Relaxed structures: Hf2ZrCN2

In Hf2ZrCN2, one Zr atom in 5 was replaced by Ti or Mo. All runs used one cell of 30 atoms, in which the atoms and the lattice relaxed.

Ti substituting for Zr in Hf2ZrCN2 (I4/mmm), 1 in 5, relaxed in PBEsol:
{"group": "I4/m", "cell": {"a": 7.154, "c": 13.696}, "sites": [["C", "2b", 0, 0, 0.5], ["C", "8h", 0.0984, 0.2923, 0], ["Hf", "4e", 0, 0, 0.3365], ["Hf", "16i", 0.099, 0.2979, 0.1633], ["N", "4e", 0, 0, 0.1677], ["N", "16i", 0.0999, 0.3002, 0.3299], ["Ti", "2a", 0, 0, 0], ["Zr", "8h", 0.1, 0.3016, 0.5]]}

Mo substituting for Zr in Hf2ZrCN2 (I4/mmm), 1 in 5, relaxed in PBEsol:
{"group": "I4/m", "cell": {"a": 7.154, "c": 13.688}, "sites": [["C", "2b", 0, 0, 0.5], ["C", "8h", 0.1004, 0.2956, 0], ["Hf", "4e", 0, 0, 0.3376], ["Hf", "16i", 0.098, 0.2966, 0.1632], ["Mo", "2a", 0, 0, 0], ["N", "4e", 0, 0, 0.1691], ["N", "16i", 0.0996, 0.3003, 0.3298], ["Zr", "8h", 0.0991, 0.3022, 0.5]]}
